Trigonal LiZn5Ga4 from first principles

LiZn5Ga4 was built from AgZn5Ga4 (R-3m) by replacing Ag by Li.

Method
The DFT code relaxed the cell in r2SCAN, with the DFT code's soft PAW datasets, plane waves to 500 eV, Gaussian smearing of 0.1 eV. A copy was also relaxed with PBEsol.

Computing times, on virtual CPUs of a shared Intel Xeon server
Method | k-points | One run
r2SCAN | 12×12×12 | 3.4 min on 2 CPUs
PBEsol | 12×12×12 | 3.5 min on 1 CPU
HSE06 | 11×11×11 | 76 s on 16 CPUs
HSE12s | 11×11×11 | 95 s on 16 CPUs
One run is the wall time to compute the 10-atom cell from scratch, at fixed geometry with those k-points, plus any analysis of its bands, orbitals and charges, which differs between methods.

The density of states is a broadened average over interpolated bands, and can be 20% or more from the value at the Fermi level itself.

Structure
The crystal is trigonal, R-3m (No. 166, hexagonal axes), with a = 2.962 Å, c = 62.964 Å. Its sites are Zn 3b (0, 0, 1/2), 6c (0, 0, 0.1016), 6c (0, 0, 0.2991); Ga 6c (0, 0, 0.1991), 6c (0, 0, 0.4017); Li 3a (0, 0, 0).

Stability
In r2SCAN it is unstable against its elements.

Properties
Formation energy (eV/atom): r2SCAN gives 0.058, PBEsol gives 0.017
Volume per atom (Å³): r2SCAN gives 15.95, PBEsol gives 15.58
Density of states at E_F (states/eV per atom): r2SCAN gives 0.27, PBEsol gives 0.31
Highest phonon at Γ (cm⁻¹): PBEsol gives 365

It has no band gap in r2SCAN. It has none in HSE06 or HSE12s either. The machine-learned potential SevenNet-l3i5 has no result, as it relaxes the crystal to another structure.